Relaxed structures: AgAlSe2

In AgAlSe2, one Se atom in 16 was replaced by P, S or Sb. All runs used one cell of 32 atoms, in which the atoms and the lattice relaxed.

AgAlSe2 (I-42d), relaxed in r2SCAN+D4:
{"group": "I-42d", "cell": {"a": 5.982, "c": 10.869}, "sites": [["Ag", "4a", 0, 0, 0], ["Al", "4b", 0, 0, 0.5], ["Se", "8d", 0.2131, 0.25, 0.625]]}

P substituting for Se in AgAlSe2 (I-42d), 1 in 16, spin-polarized, relaxed in HSE06:
32
Lattice="-5.9417 -6.0392 0.0462 -5.9417 6.0392 0.0462 0.0877 6.0392 -10.9633" pbc="T T T"
Al -8.783 3.017 -10.856
Ag 0.023 6.07 -10.948
Se -4.148 4.557 -9.58
Se -10.11 4.512 -9.543
Se -7.588 7.542 -9.543
Se -7.486 1.574 -9.405
Al -8.863 6.027 -8.169
Al -2.885 6.056 -8.189
Ag -5.887 9.084 -8.169
Ag -5.602 2.981 -7.924
P -4.401 1.15 -6.817
Se -7.343 4.733 -6.829
Se -1.46 4.733 -6.806
Se -4.401 7.315 -6.817
Ag -3.201 2.981 -5.71
Al -5.881 -0.012 -5.42
Ag -8.858 3.045 -5.42
Al -5.918 6.056 -5.445
Se -1.317 1.574 -4.23
Se -4.655 4.557 -4.055
Se -4.635 -1.527 -4.046
Se -7.156 1.503 -4.046
Al -5.962 -3.022 -2.733
Ag -2.884 0.031 -2.733
Al -5.901 3.02 -2.686
Ag -8.873 0.04 -2.644
Se -7.416 -1.756 -1.313
Se -10.433 1.726 -1.3
Se -4.399 1.726 -1.326
Se -7.416 4.276 -1.313
Al -2.99 -3.02 0.015
Ag -5.96 0.04 0.019

P substituting for Se in AgAlSe2 (I-42d), 1 in 16, spin-polarized, relaxed in PBEsol:
32
Lattice="-5.835 -5.9411 0.0507 -5.835 5.9411 0.0507 0.094 5.9411 -10.9913" pbc="T T T"
Ag -0.004 5.977 -10.97
Al -8.618 2.965 -10.87
Se -9.978 4.444 -9.571
Se -4.118 4.493 -9.603
Se -7.394 7.421 -9.558
Se -7.285 1.56 -9.404
Al -8.706 5.934 -8.179
Al -2.822 5.957 -8.199
Ag -5.775 8.951 -8.186
Ag -5.461 2.93 -7.937
Se -7.196 4.594 -6.858
P -4.317 1.151 -6.832
Se -1.439 4.594 -6.805
Se -4.317 7.25 -6.832
Ag -3.174 2.93 -5.726
Al -5.813 5.957 -5.464
Al -5.764 -0.007 -5.433
Ag -8.695 3.01 -5.427
Se -1.35 1.56 -4.259
Se -7.075 1.48 -4.054
Se -4.517 4.493 -4.06
Se -4.492 -1.498 -4.041
Al -5.852 -2.977 -2.742
Ag -2.795 0.036 -2.743
Al -5.784 2.966 -2.693
Ag -8.703 0.046 -2.636
Se -7.282 -1.687 -1.311
Se -10.257 1.637 -1.29
Se -4.307 1.637 -1.331
Se -7.282 4.243 -1.311
Al -2.945 -2.975 0.021
Ag -5.861 0.046 0.015

P substituting for Se in AgAlSe2 (I-42d), 1 in 16, spin-polarized, relaxed in r2SCAN:
32
Lattice="-5.9241 -6.0337 0.0505 -5.9241 6.0337 0.0505 0.0957 6.0337 -10.9177" pbc="T T T"
Ag 0.002 6.071 -10.908
Al -8.751 3.013 -10.801
Se -10.085 4.514 -9.508
Se -4.143 4.559 -9.542
Se -7.552 7.541 -9.49
Se -7.448 1.579 -9.347
Al -2.872 6.05 -8.151
Al -8.832 6.019 -8.131
Ag -5.859 9.093 -8.126
Ag -5.549 2.961 -7.859
P -4.383 1.132 -6.786
Se -7.304 4.715 -6.808
Se -1.462 4.715 -6.763
Se -4.383 7.317 -6.786
Ag -3.218 2.961 -5.712
Al -5.859 -0.014 -5.39
Ag -8.832 3.059 -5.395
Al -5.895 6.05 -5.42
Se -1.318 1.579 -4.225
Se -4.605 -1.52 -4.013
Se -7.139 1.508 -4.031
Se -4.623 4.559 -4.029
Al -5.94 -3.021 -2.72
Ag -2.845 0.037 -2.714
Al -5.874 3.015 -2.674
Ag -8.829 0.05 -2.617
Se -7.393 -1.756 -1.302
Se -10.407 1.71 -1.284
Se -4.38 1.71 -1.319
Se -7.393 4.266 -1.302
Al -2.988 -3.018 0.021
Ag -5.958 0.05 0.014

P substituting for Se in AgAlSe2 (I-42d), 1 in 16, spin-polarized, relaxed in r2SCAN+D4:
32
Lattice="-5.8965 -6.0172 0.0571 -5.8965 6.0172 0.0571 0.1079 6.0172 -10.8565" pbc="T T T"
Ag -0.011 6.062 -10.848
Al -8.698 3 -10.727
Se -10.034 4.506 -9.458
Se -4.12 4.554 -9.494
Se -7.502 7.528 -9.418
Se -7.395 1.584 -9.269
Al -8.778 5.996 -8.08
Al -2.847 6.031 -8.102
Ag -5.808 9.079 -8.068
Ag -5.49 2.958 -7.805
Se -7.258 4.69 -6.767
P -4.355 1.113 -6.743
Se -1.452 4.69 -6.718
Se -4.355 7.294 -6.743
Ag -3.22 2.958 -5.681
Ag -8.799 3.062 -5.36
Al -5.863 6.031 -5.383
Al -5.829 -0.021 -5.348
Se -1.315 1.584 -4.216
Se -4.572 -1.511 -3.97
Se -7.104 1.51 -4.01
Se -4.59 4.554 -3.991
Al -5.909 -3.017 -2.701
Ag -2.802 0.044 -2.694
Al -5.838 3.004 -2.654
Ag -8.767 0.06 -2.587
Se -7.357 -1.757 -1.286
Se -10.361 1.692 -1.264
Se -4.353 1.692 -1.308
Se -7.357 4.244 -1.286
Al -2.98 -3.013 0.026
Ag -5.948 0.06 0.015

S substituting for Se in AgAlSe2 (I-42d), 1 in 16, relaxed in HSE06:
32
Lattice="-5.9863 -6.0051 -0.0099 -5.9863 6.0051 -0.0099 -0.0186 6.0051 -10.9369" pbc="T T T"
Al -8.992 3.022 -10.931
Ag -6.022 6.018 -10.913
Se -7.714 1.522 -9.56
Se -10.283 4.519 -9.572
Se -4.293 4.499 -9.555
Se -7.773 7.51 -9.556
Al -9.043 6.019 -8.171
Al -3 6.006 -8.207
Ag -6.016 8.998 -8.21
Ag -5.924 2.929 -8.125
Se -7.492 4.738 -6.86
S -4.501 1.182 -6.843
Se -1.511 4.738 -6.826
Se -4.501 7.281 -6.843
Ag -3.079 2.929 -5.561
Al -5.946 0.013 -5.526
Ag -8.973 2.993 -5.486
Al -6.002 6.006 -5.479
Se -4.706 -1.486 -4.124
Se -7.216 1.505 -4.14
Se -1.289 1.522 -4.126
Se -4.71 4.499 -4.131
Al -5.997 -2.983 -2.765
Ag -8.967 0.013 -2.783
Ag -2.993 0.017 -2.727
Al -5.975 3.007 -2.745
Se -7.485 -1.713 -1.38
Se -10.479 1.741 -1.412
Se -7.485 4.274 -1.38
Se -4.491 1.741 -1.347
Ag -5.991 -5.988 -0.022
Al -3.009 -2.998 -0.005

S substituting for Se in AgAlSe2 (I-42d), 1 in 16, relaxed in PBEsol:
32
Lattice="-5.8822 -5.9008 -0.0072 -5.8822 5.9008 -0.0072 -0.0133 5.9008 -10.9815" pbc="T T T"
Al -8.83 2.968 -10.969
Ag -5.918 5.915 -10.955
Se -7.521 1.505 -9.581
Se -10.151 4.445 -9.613
Se -4.268 4.42 -9.595
Se -7.583 7.384 -9.59
Al -8.875 5.909 -8.205
Al -2.945 5.9 -8.24
Ag -5.903 8.849 -8.239
Ag -5.786 2.869 -8.136
S -4.42 1.194 -6.869
Se -7.347 4.597 -6.892
Se -4.42 7.203 -6.869
Se -1.493 4.597 -6.846
Ag -3.054 2.869 -5.602
Al -5.847 0.009 -5.54
Ag -8.819 2.948 -5.506
Al -5.895 5.9 -5.498
Se -7.139 1.484 -4.155
Se -1.319 1.505 -4.157
Se -4.571 -1.455 -4.131
Se -4.572 4.42 -4.143
Al -5.892 -2.933 -2.776
Ag -8.804 0.014 -2.79
Ag -2.929 0.027 -2.742
Al -5.867 2.955 -2.75
Se -7.354 -1.637 -1.382
Se -10.297 1.656 -1.416
Se -7.354 4.251 -1.382
Se -4.412 1.656 -1.347
Ag -5.898 -5.873 -0.015
Al -2.96 -2.945 -0.006

S substituting for Se in AgAlSe2 (I-42d), 1 in 16, relaxed in r2SCAN:
32
Lattice="-5.9757 -5.9991 -0.0075 -5.9757 5.9991 -0.0075 -0.0142 5.9991 -10.8865" pbc="T T T"
Al -8.97 3.017 -10.876
Ag -6.013 6.018 -10.86
Se -7.685 1.528 -9.502
Se -10.269 4.516 -9.53
Se -4.29 4.498 -9.513
Se -7.752 7.506 -9.506
Al -2.991 6 -8.169
Ag -5.998 8.991 -8.168
Ag -5.885 2.924 -8.063
Al -9.02 6.006 -8.133
S -4.491 1.172 -6.81
Se -7.471 4.722 -6.828
Se -1.51 4.722 -6.791
Se -4.491 7.278 -6.81
Ag -3.096 2.924 -5.557
Al -5.937 0.007 -5.493
Ag -8.959 2.992 -5.458
Al -5.991 6 -5.451
Se -4.688 -1.484 -4.097
Se -7.205 1.507 -4.121
Se -1.296 1.528 -4.118
Se -4.691 4.498 -4.107
Al -5.987 -2.982 -2.751
Ag -8.944 0.019 -2.766
Ag -2.976 0.022 -2.715
Al -5.959 3.004 -2.728
Se -7.471 -1.707 -1.37
Se -10.463 1.729 -1.403
Se -7.471 4.273 -1.37
Se -4.48 1.729 -1.338
Ag -5.991 -5.977 -0.018
Al -3.008 -2.995 -0.005

S substituting for Se in AgAlSe2 (I-42d), 1 in 16, relaxed in r2SCAN+D4:
32
Lattice="-5.9526 -5.9775 -0.0063 -5.9526 5.9775 -0.0063 -0.012 5.9775 -10.8282" pbc="T T T"
Al -8.933 3.006 -10.815
Ag -5.992 5.998 -10.8
Se -10.232 4.5 -9.479
Se -4.277 4.483 -9.463
Se -7.717 7.481 -9.451
Se -7.648 1.526 -9.444
Al -8.982 5.982 -8.09
Al -2.977 5.979 -8.125
Ag -5.971 8.96 -8.122
Ag -5.852 2.912 -8.013
S -4.472 1.167 -6.772
Se -7.439 4.699 -6.793
Se -1.505 4.699 -6.752
Se -4.472 7.254 -6.772
Al -5.914 0.004 -5.461
Ag -3.092 2.912 -5.532
Ag -8.925 2.983 -5.429
Al -5.967 5.979 -5.42
Se -4.664 -1.478 -4.071
Se -7.18 1.504 -4.1
Se -1.296 1.526 -4.1
Se -4.667 4.483 -4.082
Ag -8.905 0.021 -2.751
Al -5.963 -2.972 -2.736
Ag -2.96 0.025 -2.7
Al -5.934 2.993 -2.712
Se -7.442 -1.698 -1.361
Se -10.422 1.717 -1.394
Se -7.442 4.26 -1.361
Se -4.462 1.717 -1.329
Al -2.998 -2.985 -0.005
Ag -0.02 0.025 -0.01

Sb substituting for Se in AgAlSe2 (I-42d), 1 in 16, spin-polarized, relaxed in HSE06:
32
Lattice="-6.0264 -6.0417 0.0655 -6.0264 6.0417 0.0655 0.1231 6.0417 -11.0635" pbc="T T T"
Ag 0.088 6.015 -11.014
Se -4.114 4.572 -9.717
Se -7.572 7.521 -9.665
Se -10.169 4.474 -9.617
Se -7.623 1.511 -9.544
Ag -5.911 3.208 -8.321
Al -8.884 6.021 -8.296
Al -2.911 6.047 -8.25
Ag -5.909 9.089 -8.243
Sb -4.443 1.41 -6.866
Se -1.424 4.741 -6.903
Se -4.443 7.291 -6.866
Se -7.461 4.741 -6.828
Al -5.975 6.047 -5.481
Al -6.029 -0.02 -5.37
Ag -9.003 3.047 -5.422
Ag -2.975 3.208 -5.41
Se -1.263 1.511 -4.187
Se -4.743 -1.568 -4.048
Se -7.341 1.479 -4.001
Se -4.772 4.572 -4.014
Ag -2.947 -0.026 -2.783
Al -6.013 -3.07 -2.683
Al -6.028 2.997 -2.689
Ag -9.028 0.002 -2.565
Se -4.468 1.707 -1.394
Se -7.518 -1.807 -1.301
Se -7.518 4.271 -1.301
Se -10.567 1.707 -1.208
Ag -6.007 0.002 -0.037
Al -2.996 2.972 0.016
Al -9.008 2.997 0.087

Sb substituting for Se in AgAlSe2 (I-42d), 1 in 16, spin-polarized, relaxed in PBEsol:
32
Lattice="-5.9267 -5.922 0.0566 -5.9267 5.922 0.0566 0.1041 5.922 -11.1178" pbc="T T T"
Ag 0.083 5.876 -11.064
Se -4.101 4.483 -9.763
Se -10.065 4.378 -9.66
Se -7.406 7.362 -9.729
Se -7.463 1.467 -9.622
Ag -5.867 3.15 -8.406
Al -8.771 5.927 -8.335
Al -2.872 5.93 -8.284
Ag -5.842 8.9 -8.3
Sb -4.38 1.49 -6.906
Se -7.366 4.605 -6.873
Se -1.394 4.605 -6.939
Se -4.38 7.209 -6.906
Ag -8.845 2.978 -5.456
Al -5.888 5.93 -5.529
Al -5.915 0.005 -5.42
Ag -2.893 3.15 -5.406
Se -1.296 1.467 -4.191
Se -4.621 -1.544 -4.095
Se -7.281 1.44 -4.027
Se -4.658 4.483 -4.049
Ag -2.916 -0.046 -2.805
Al -5.912 -3.01 -2.705
Al -5.939 2.931 -2.713
Ag -8.898 -0.011 -2.593
Se -4.394 1.621 -1.416
Se -7.395 -1.719 -1.319
Se -7.395 4.24 -1.319
Se -10.397 1.621 -1.222
Ag -5.892 -0.011 -0.045
Al -2.952 2.912 0.011
Al -8.851 2.931 0.075

Sb substituting for Se in AgAlSe2 (I-42d), 1 in 16, spin-polarized, relaxed in r2SCAN:
32
Lattice="-6.0202 -6.0238 0.0654 -6.0202 6.0238 0.0654 0.1232 6.0238 -11.0215" pbc="T T T"
Ag 0.085 5.995 -10.968
Se -4.115 4.562 -9.686
Se -10.164 4.464 -9.58
Se -7.55 7.499 -9.626
Se -7.615 1.501 -9.512
Ag -5.906 3.187 -8.312
Al -8.877 6.012 -8.259
Al -2.91 6.026 -8.214
Ag -5.901 9.073 -8.211
Se -1.425 4.716 -6.871
Sb -4.438 1.435 -6.839
Se -7.452 4.716 -6.808
Se -4.438 7.278 -6.839
Al -5.967 6.026 -5.465
Al -6.019 -0.011 -5.355
Ag -8.995 3.049 -5.402
Ag -2.97 3.187 -5.367
Se -1.261 1.501 -4.167
Se -4.733 -1.56 -4.034
Se -7.346 1.476 -3.987
Se -4.761 4.562 -3.992
Ag -2.941 -0.029 -2.776
Al -6 -3.063 -2.671
Al -6.025 2.986 -2.68
Ag -9.014 0 -2.549
Se -4.465 1.691 -1.394
Se -7.51 -1.802 -1.296
Se -7.51 4.265 -1.296
Se -10.555 1.691 -1.198
Ag -6.006 0 -0.043
Al -2.999 2.961 0.014
Al -8.994 2.986 0.088

Sb substituting for Se in AgAlSe2 (I-42d), 1 in 16, spin-polarized, relaxed in r2SCAN+D4:
32
Lattice="-5.9984 -6.0016 0.0694 -5.9984 6.0016 0.0694 0.1307 6.0016 -10.9625" pbc="T T T"
Ag 0.082 5.973 -10.907
Se -4.093 4.551 -9.64
Se -7.51 7.471 -9.564
Se -10.124 4.449 -9.525
Se -7.576 1.498 -9.448
Ag -5.872 3.185 -8.271
Al -8.84 5.99 -8.207
Al -2.891 6.003 -8.166
Ag -5.866 9.043 -8.162
Sb -4.417 1.434 -6.8
Se -7.422 4.69 -6.766
Se -1.412 4.69 -6.833
Se -4.417 7.25 -6.8
Ag -8.966 3.041 -5.367
Al -5.943 6.003 -5.433
Al -5.993 -0.011 -5.323
Ag -2.962 3.185 -5.328
Se -1.258 1.498 -4.151
Se -4.709 -1.553 -4.004
Se -7.322 1.47 -3.966
Se -4.741 4.551 -3.959
Ag -2.918 -0.028 -2.761
Al -5.976 -3.054 -2.654
Al -6.001 2.971 -2.662
Ag -8.971 0.004 -2.523
Se -4.445 1.676 -1.387
Se -7.482 -1.798 -1.284
Se -7.482 4.246 -1.284
Se -10.518 1.676 -1.181
Ag -5.992 0.004 -0.044
Al -2.989 2.947 0.017
Al -8.962 2.971 0.095
